Crystal record: PbTiAs2O8 (C2/m)

This crystal was modelled from BaTiAs2O8 (C2/m) by replacing Ba by Pb.

Method
VASP relaxed the cell in HSE06, with PBE PAW potentials (O, Ti_sv, As, Pb_d), a 520 eV cutoff, Gaussian smearing of 0.02 eV, 25% exact exchange screened at 0.2 1/Å, and energies, forces and stresses corrected to twice the k-points along each axis by r2SCAN's change. A copy was also relaxed with r2SCAN (VASP) and the machine-learned potential MACE-MPA-0.

Computing times, on virtual CPUs of a shared Intel Xeon server
Method | k-points | One run
HSE06 (VASP) | 3×3×2 | 5.2 min on 8 CPUs
r2SCAN (VASP) | 6×6×4 | 4.5 min on 2 CPUs
SCAN (VASP) | 6×6×4 | 12 min on 1 CPU
TASK (VASP) | 6×6×4 | 32 min on 1 CPU
DD-PBE0 (VASP) | 3×3×2 | 3.2 min on 8 CPUs
HSE06+BSE (VASP) | 5×5×3 | 11 min on 16 CPUs
MACE-MPA-0 | n/a | under 1 s on 1 CPU
One run is the wall time to compute the 12-atom cell from scratch, at fixed geometry with those k-points, plus any analysis of its bands, orbitals and charges, which differs between methods. One run of DD-PBE0 (VASP) leaves out the run for its permittivity. Semilocal runs correct the energies, forces and stresses of HSE06 (VASP) for a coarse k-mesh, and a single run's time leaves them out. The time of a method with +BSE in its name includes its semilocal bands and screening, but not the run whose gap it borrows.

A machine-learned potential finds that this structure, once disturbed, distorts and gains at least 9 meV per atom. Spin-orbit coupling is left out of the properties listed below, though the crystal holds Pb. Optical values are for the mean permittivity over polarisations, from direct transitions, broadened by 0.1 eV or more, and lack excitons, local fields and phonons. They have a k-mesh of their own (8×8×6), which can leave them a few per cent off. For HSE06 they come from its own bands, often on a coarser mesh. The onset of absorption is not the band gap. In tests on known crystals, it was typically 23% too low in PBEsol and 8% too low in r2SCAN, but 9% too high with the hybrid HSE06. The HSE06 k-mesh is coarse, which can put its gap about 0.1 eV off.

Structure
The crystal is monoclinic (C2/m). Its primitive cell in POSCAR format:
PbTiAs2O8
1.0
4.1829 -2.7332 0.0418
4.1829 2.7332 0.0418
-0.3589 0 7.4919
O Ti As Pb
8 1 2 1
Direct
0.2227 0.2227 0.5479
0.7773 0.7773 0.4521
0.2966 0.2966 0.9214
0.7034 0.7034 0.0786
0.7748 0.2683 0.3102
0.2252 0.7317 0.6898
0.7317 0.2252 0.6898
0.2683 0.7748 0.3102
0 0 0.5
0.3622 0.3622 0.7156
0.6378 0.6378 0.2844
0 0 0

Properties
Property | Method and value
Band gap (eV) | HSE06 gives 3.91, r2SCAN gives 2.68
Formation energy (eV/atom) | HSE06 gives −1.800, r2SCAN gives −1.904, MACE-MPA-0 gives −1.857
Volume per atom (Å³) | HSE06 gives 14.28, r2SCAN gives 14.05, MACE-MPA-0 gives 14.79
Onset of strong absorption (10 per μm), in eV | HSE06 gives 4.54, r2SCAN gives 3.37

In HSE06 the gap is indirect. Excitons were added by the Bethe-Salpeter equation (HSE06+BSE, in VASP), on r2SCAN bands moved rigidly to the gap of HSE06. In tests, such excitons' binding energies lay 10 to 90% above those of published calculations. The ions are held still. In a polar crystal their screening weakens the real binding, at times severalfold if it is well under 1 eV. The equation's k-mesh and limited bands can put its refractive index 5% off, or 10% near the absorption edge. HSE06's gap is often 1 to 3 eV too narrow in a wide-gap crystal, and about 1 eV in a thin film, which puts the excitons too low by as much, and an index up to 15% too high. In HSE06+BSE, the lowest direct exciton's binding energy is 0.87 eV and the mean refractive index at 589 nm is 2.18. The binding energy counts from the smallest direct gap, and that exciton is dark or weak.

Stability
At 0 K, MACE-MPA-0 finds a vibration that is very soft or unstable.